Relaxed structures: Sc4TiO4Se4

Films of Sc4TiO4Se4 were cut with (001), (100) or (110) faces. Each has the bulk's composition, and bare surfaces. Indices refer to the conventional cell of the ordered crystal (C2/m). The in-plane lattice was held at the bulk's, and all atoms relaxed.

Sc4TiO4Se4 (C2/m), relaxed in PBEsol:
{"group": "C2/m", "cell": {"a": 14.772, "b": 3.479, "c": 9.152, "beta": 117.42}, "sites": [["O", "4i", 0.0537, 0, 0.2344], ["O", "4i", 0.184, 0.5, 0.413], ["Sc", "4i", 0.029, 0.5, 0.339], ["Sc", "4i", 0.2192, 0, 0.3335], ["Se", "4i", 0.1165, 0, 0.6357], ["Se", "4i", 0.1329, 0.5, 0.0177], ["Ti", "2a", 0, 0, 0]]}

The (001) surface of Sc4TiO4Se4 (C2/m), 16.2 Å film, relaxed in r2SCAN:
26
Lattice="3.5189 0 0 -1.7594 7.4367 0 0 0 27.8346" pbc="T T F"
O 1.759 4.965 6.348
Se 0 0.967 6.547
Sc 0 5.803 6.956
Sc 1.759 2.994 7.228
O 0 3.912 7.92
Se 1.759 6.108 9.542
Ti 0 4.259 9.827
Se 1.759 2.352 10.01
O 0 4.456 11.734
Sc 0 2.402 12.556
Sc 1.759 5.245 12.607
Se 1.759 0.089 12.805
O 1.759 3.261 13.204
O 0 2.032 14.631
Se 0 5.204 15.029
Sc 0 0.048 15.228
Sc 1.759 2.891 15.278
O 1.759 0.838 16.1
Se 0 2.942 17.824
Ti 1.759 1.034 18.007
Se 1.759 6.622 18.293
O 1.759 1.382 19.915
Sc 0 2.299 20.607
Sc 0 6.927 20.879
Se 1.759 4.326 21.288
O 0 0.328 21.487

The (001) surface of Sc4TiO4Se4 (C2/m), 16.2 Å film, relaxed in PBEsol:
26
Lattice="3.4792 0 0 -1.7396 7.3866 0 0 0 27.8346" pbc="T T F"
O 1.74 4.918 6.416
Se 0 0.916 6.645
Sc 0 5.763 7.044
Sc 1.74 2.975 7.302
O 0 3.86 7.972
Se 1.74 6.084 9.557
Ti 0 4.231 9.873
Se 1.74 2.313 10.064
O 0 4.438 11.762
Sc 0 2.39 12.555
Sc 1.74 5.221 12.629
Se 1.74 0.083 12.808
O 1.74 3.246 13.216
O 0 2.011 14.619
Se 0 5.175 15.026
Sc 0 0.036 15.206
Sc 1.74 2.868 15.28
O 1.74 0.82 16.073
Se 0 2.945 17.771
Ti 1.74 1.027 17.962
Se 1.74 6.56 18.278
O 1.74 1.397 19.863
Sc 0 2.283 20.533
Sc 0 6.881 20.791
Se 1.74 4.342 21.19
O 0 0.34 21.418

The (100) surface of Sc4TiO4Se4 (C2/m), 13.1 Å film, relaxed in r2SCAN:
26
Lattice="9.2432 0 0 0 3.5189 0 0 0 25.3055" pbc="T T F"
O 5.84 0 6.698
Sc 4.919 1.759 6.798
Se 2.825 0 7.635
Se 8.614 1.759 7.778
Sc 6.651 0 8.71
O 5.377 1.759 8.702
Ti 3.532 1.759 9.536
Sc 0.523 0 9.709
O 1.746 1.759 10.055
Se 7.66 1.759 10.861
Se 4.222 0 11.185
O 0.918 0 11.778
Sc 1.836 1.759 12.312
Sc 8.467 0 12.994
O 0.142 1.759 13.527
Se 6.081 1.759 14.121
Se 2.643 0 14.445
O 8.557 0 15.25
Sc 0.537 1.759 15.597
Ti 6.771 0 15.769
O 4.926 0 16.603
Sc 3.652 1.759 16.595
Se 1.689 0 17.527
Se 7.478 1.759 17.67
Sc 5.384 0 18.507
O 4.463 1.759 18.607

The (100) surface of Sc4TiO4Se4 (C2/m), 13.1 Å film, relaxed in PBEsol:
26
Lattice="9.1519 0 0 0 3.4792 0 0 0 25.3055" pbc="T T F"
O 5.785 0 6.745
Sc 4.851 1.74 6.856
Se 2.788 0 7.704
Se 8.557 1.74 7.792
Sc 6.591 0 8.751
O 5.338 1.74 8.751
Ti 3.525 1.74 9.596
Sc 0.543 0 9.728
O 1.733 1.74 10.089
Se 7.59 1.74 10.845
Se 4.203 0 11.273
O 0.91 0 11.788
Sc 1.836 1.74 12.315
Sc 8.365 0 12.99
O 0.139 1.74 13.518
Se 5.998 1.74 14.033
Se 2.611 0 14.461
O 8.469 0 15.216
Sc 0.507 1.74 15.577
Ti 6.676 0 15.709
O 4.863 0 16.555
Sc 3.61 1.74 16.554
Se 1.644 0 17.513
Se 7.414 1.74 17.601
Sc 5.351 0 18.449
O 4.416 1.74 18.561

The (110) surface of Sc4TiO4Se4 (C2/m), 10.1 Å film, relaxed in r2SCAN:
39
Lattice="7.642 0.0002 0 -3.5105 8.2683 0 0 0 22.8938" pbc="T T F"
Se 1.533 7.76 5.761
O 3.902 4.852 6.805
Sc 1.915 5.376 6.822
Se 1.592 2.74 7.104
Sc 4.167 2.943 7.242
O 6.021 1.934 7.516
Ti 5.837 0.161 7.933
Se -0.426 5.578 8.293
O 2.548 6.461 8.385
Sc 4.54 5.704 8.542
Sc -0.608 3.015 8.976
O 4.842 3.703 8.952
Se 0.21 0.329 9.617
Se 4.107 0.519 9.669
Sc 1.635 6.086 10.265
O 3.756 5.493 10.422
Sc 4.119 3.46 10.822
Se 1.444 3.515 10.862
O 6.149 2.673 10.985
Ti 6.035 0.809 11.447
O 2.41 7.213 11.908
Se -0.527 6.371 12.032
Sc 4.44 6.425 12.071
O 4.804 4.392 12.472
Sc -0.718 3.8 12.629
Se 0.322 1.098 13.225
Se 4.218 1.288 13.277
O 3.717 6.182 13.942
Sc 1.526 6.87 13.918
Sc 4.02 4.181 14.351
O 6.011 3.424 14.509
Se 1.344 4.307 14.601
Ti 6.233 1.456 14.96
O 2.539 7.951 15.378
Sc 4.393 6.943 15.652
Se -0.675 7.145 15.79
Sc -0.998 4.509 16.072
O 4.658 5.033 16.089
Se -0.615 2.125 17.132

The (110) surface of Sc4TiO4Se4 (C2/m), 10.1 Å film, relaxed in PBEsol:
39
Lattice="7.5886 -0.0001 0 -3.4864 8.1812 0 0 0 22.8938" pbc="T T F"
Se 1.435 7.704 5.848
O 3.925 4.788 6.825
Sc 1.95 5.319 6.849
Se 1.631 2.712 7.25
Sc 4.192 2.885 7.288
O 6.06 1.921 7.541
Ti 5.815 0.166 7.98
Se -0.366 5.538 8.314
O 2.588 6.402 8.391
Sc 4.556 5.641 8.563
Sc -0.574 2.994 9.033
O 4.872 3.664 8.978
Se 0.239 0.322 9.684
Se 4.064 0.538 9.662
Sc 1.641 6 10.252
O 3.73 5.42 10.418
Sc 4.103 3.408 10.834
Se 1.438 3.456 10.934
O 6.127 2.661 11.003
Ti 5.993 0.8 11.447
O 2.373 7.12 11.891
Se -0.527 6.325 11.96
Sc 4.397 6.373 12.059
O 4.77 4.361 12.476
Sc -0.73 3.781 12.642
Se 0.333 1.062 13.231
Se 4.158 1.278 13.21
O 3.628 6.117 13.915
Sc 1.485 6.787 13.861
Sc 3.944 4.139 14.331
O 5.911 3.379 14.503
Se 1.277 4.243 14.58
Ti 6.171 1.434 14.914
O 2.44 7.86 15.353
Sc 4.308 6.896 15.606
Se -0.72 7.069 15.643
Sc -1.039 4.462 16.044
O 4.575 4.993 16.069
Se -0.524 2.077 17.046
